Relaxed structures: NiWO4

A uniaxial stress strained NiWO4 along [001]. Positive strain is tensile. The atoms and the rest of the lattice relaxed, so that the only stress is the imposed one.

NiWO4 (P2/c), -1.5% uniaxial strain along [001], spin-polarized, relaxed in PBEsol (GPAW):
{"group": "P2/c", "cell": {"a": 4.554, "b": 5.652, "c": 4.82, "beta": 90.48}, "sites": [["Ni", "2f", 0.5, 0.3457, 0.75], ["O", "4g", 0.2244, 0.1082, 0.574], ["O", "4g", 0.2609, 0.3802, 0.0925], ["W", "2e", 0, 0.1805, 0.25]]}

NiWO4 (P2/c), -0.75% uniaxial strain along [001], spin-polarized, relaxed in PBEsol (GPAW):
{"group": "P2/c", "cell": {"a": 4.542, "b": 5.639, "c": 4.856, "beta": 90.31}, "sites": [["Ni", "2f", 0.5, 0.3463, 0.75], ["O", "4g", 0.2243, 0.1091, 0.573], ["O", "4g", 0.2612, 0.3799, 0.0928], ["W", "2e", 0, 0.1793, 0.25]]}

NiWO4 (P2/c), +0.75% uniaxial strain along [001], spin-polarized, relaxed in PBEsol (GPAW):
{"group": "P2/c", "cell": {"a": 4.519, "b": 5.614, "c": 4.93, "beta": 90.02}, "sites": [["Ni", "2f", 0.5, 0.3475, 0.75], ["O", "4g", 0.2239, 0.1109, 0.9289], ["O", "4g", 0.2619, 0.3791, 0.4066], ["W", "2e", 0, 0.177, 0.25]]}

NiWO4 (P2/c), +1.5% uniaxial strain along [001], spin-polarized, relaxed in PBEsol (GPAW):
{"group": "P2/c", "cell": {"a": 4.507, "b": 5.602, "c": 4.966, "beta": 90.17}, "sites": [["Ni", "2f", 0.5, 0.3481, 0.75], ["O", "4g", 0.2237, 0.1118, 0.9299], ["O", "4g", 0.2623, 0.3788, 0.4063], ["W", "2e", 0, 0.1759, 0.25]]}

NiWO4 (P2/c), +1.5% uniaxial strain along [001], other dimensions held, spin-polarized, relaxed in PBEsol (GPAW):
{"group": "P2/c", "cell": {"a": 4.53, "b": 5.627, "c": 4.966, "beta": 90.15}, "sites": [["Ni", "2f", 0.5, 0.348, 0.75], ["O", "4g", 0.2227, 0.1114, 0.5707], ["O", "4g", 0.2617, 0.378, 0.0945], ["W", "2e", 0, 0.1766, 0.25]]}
